Relaxed structures: IrSi

In IrSi, every Ir atom was replaced by Ni, Zr or Pd. Each began in the structure of IrSi, and the atoms and the lattice relaxed within its symmetry.

ZrSi (Cmcm), relaxed in PBEsol (VASP):
{"group": "Cmcm", "cell": {"a": 3.687, "b": 6.393, "c": 6.814}, "sites": [["Si", "4c", 0, 0.3332, 0.25], ["Zr", "4a", 0, 0, 0]]}

ZrSi (Pnma), held on the lattice of IrSi, relaxed in PBEsol (VASP):
{"group": "Pnma", "cell": {"a": 5.533, "b": 3.243, "c": 6.261}, "sites": [["Si", "4c", 0.1263, 0.25, 0.437], ["Zr", "4c", 0.0385, 0.25, 0.8345]]}
